Relaxed structures: TaSnS4

Sheets with different numbers of (100) layers were taken from layered TaSnS4, stacked as in the bulk. Indices refer to the conventional cell of the ordered crystal (P2/m). On the hexagonal axes of the simpler crystal in which Sn and Ta aren't told apart, (100) is of the type {0001}. Each sheet stands free in vacuum, and its atoms and in-plane lattice relaxed.

TaSnS4 (P2/m), relaxed in rev-vdW-DF2 (Quantum ESPRESSO):
{"group": "P2/m", "cell": {"a": 5.719, "b": 3.54, "c": 6.517, "beta": 91.05}, "sites": [["S", "2m", 0.25, 0, 0.3494], ["S", "2n", 0.2535, 0.5, 0.8085], ["Sn", "1a", 0, 0, 0], ["Ta", "1f", 0, 0.5, 0.5]]}

TaSnS4 (P2/m), relaxed in LDA (GPAW):
{"group": "P2/m", "cell": {"a": 5.53, "b": 3.465, "c": 6.412, "beta": 90.7}, "sites": [["S", "2m", 0.2572, 0, 0.3466], ["S", "2n", 0.2586, 0.5, 0.8095], ["Sn", "1a", 0, 0, 0], ["Ta", "1f", 0, 0.5, 0.5]]}

A sheet of TaSnS4 (P2/m), 1 layer, relaxed in r2SCAN+D3(BJ) (VASP):
6
Lattice="6.4608 0 0 0 3.5245 0 0 0 15.9024" pbc="T T F"
S 2.21 0 6.528
S 5.23 1.762 6.521
Sn 0 0 7.951
Ta 3.23 1.762 7.951
S 4.251 0 9.374
S 1.23 1.762 9.381

A sheet of TaSnS4 (P2/m), 1 layer, relaxed in rev-vdW-DF2 (Quantum ESPRESSO):
6
Lattice="6.5094 0 0 0 3.5307 0 0 0 15.9024" pbc="T T F"
S 2.243 0 6.518
S 5.241 1.765 6.501
Sn 0 0 7.951
Ta 3.255 1.765 7.951
S 4.266 0 9.385
S 1.268 1.765 9.401

A sheet of TaSnS4 (P2/m), 1 layer, relaxed in LDA (GPAW):
6
Lattice="6.4019 0 0 0 3.4508 0 0 0 15.9024" pbc="T T F"
S 2.194 0 6.529
S 5.173 1.725 6.519
Sn 0 0 7.951
Ta 3.201 1.725 7.951
S 4.208 0 9.374
S 1.229 1.725 9.383

A sheet of TaSnS4 (P2/m), 2 layers, relaxed in r2SCAN+D3(BJ) (VASP):
12
Lattice="6.4613 0 0 0 3.5227 0 0 0 21.6129" pbc="T T F"
S 2.221 0 6.486
S 5.22 1.761 6.47
Sn 0.001 0 7.872
Ta 3.222 1.761 7.935
S 4.262 0 9.329
S 1.222 1.761 9.328
S 2.308 0 12.284
S 5.348 1.761 12.285
Sn 0.107 0 13.741
Ta 3.348 1.761 13.678
S 4.348 0 15.127
S 1.35 1.761 15.143

A sheet of TaSnS4 (P2/m), 2 layers, relaxed in rev-vdW-DF2 (Quantum ESPRESSO):
12
Lattice="6.5174 0 0 0 3.531 0 0 0 21.6129" pbc="T T F"
S 2.279 0 6.516
S 5.213 1.766 6.469
Sn 0.002 0 7.844
Ta 3.238 1.766 8.014
S 4.299 0 9.38
S 1.243 1.766 9.371
S 2.328 0 12.233
S 5.384 1.766 12.241
Ta 3.389 1.766 13.599
Sn 0.108 0 13.769
S 4.347 0 15.097
S 1.414 1.766 15.143

A sheet of TaSnS4 (P2/m), 2 layers, relaxed in LDA (GPAW):
12
Lattice="6.4055 0 0 0 3.4544 0 0 0 21.6129" pbc="T T F"
S 2.246 0 6.621
S 5.155 1.727 6.585
Sn 0.024 0 7.946
Ta 3.202 1.727 8.104
S 1.221 1.727 9.45
S 4.254 0 9.469
S 2.259 0 12.144
S 5.292 1.727 12.163
Ta 3.31 1.727 13.509
Sn 0.084 0 13.667
S 4.267 0 14.991
S 1.358 1.727 15.027
